Relaxed structures: GaS

In a sheet of GaS, a fraction x of the S atoms was replaced by Te. Every composition used one cell of 8 atoms with 4 of these sites, and the atoms and the in-plane lattice relaxed.

A sheet of Ga4TeS3, relaxed in PBE (VASP):
8
Lattice="0 6.4714 0 -3.7631 0 0 0 0 17.8033" pbc="T T F"
Te 0 2.147 6.259
S -1.882 5.393 6.703
Ga -1.882 1.027 7.719
Ga 0 4.36 7.718
Ga -1.882 1.082 10.188
Ga 0 4.321 10.19
S 0 2.16 11.215
S -1.882 5.394 11.222

A sheet of Ga2TeS, relaxed in PBE (VASP):
8
Lattice="0 6.6726 0 -3.8948 0 0 0 0 17.9356" pbc="T T F"
Te 0 2.22 6.334
S -1.947 5.564 6.773
Ga -1.947 1.052 7.724
Ga 0 4.509 7.745
Ga -1.947 1.173 10.191
Ga 0 4.388 10.212
S 0 2.228 11.163
Te -1.947 5.556 11.602

A sheet of Ga4Te3S, relaxed in PBE (VASP):
8
Lattice="0 6.9305 0 -4.0197 0 0 0 0 18.0679" pbc="T T F"
Te -2.01 5.783 6.488
Te 0 2.32 6.562
Ga 0 4.661 7.837
Ga -2.01 1.14 7.866
Ga -2.01 1.043 10.328
Ga 0 4.705 10.312
S -2.01 5.771 11.258
Te 0 2.299 11.622
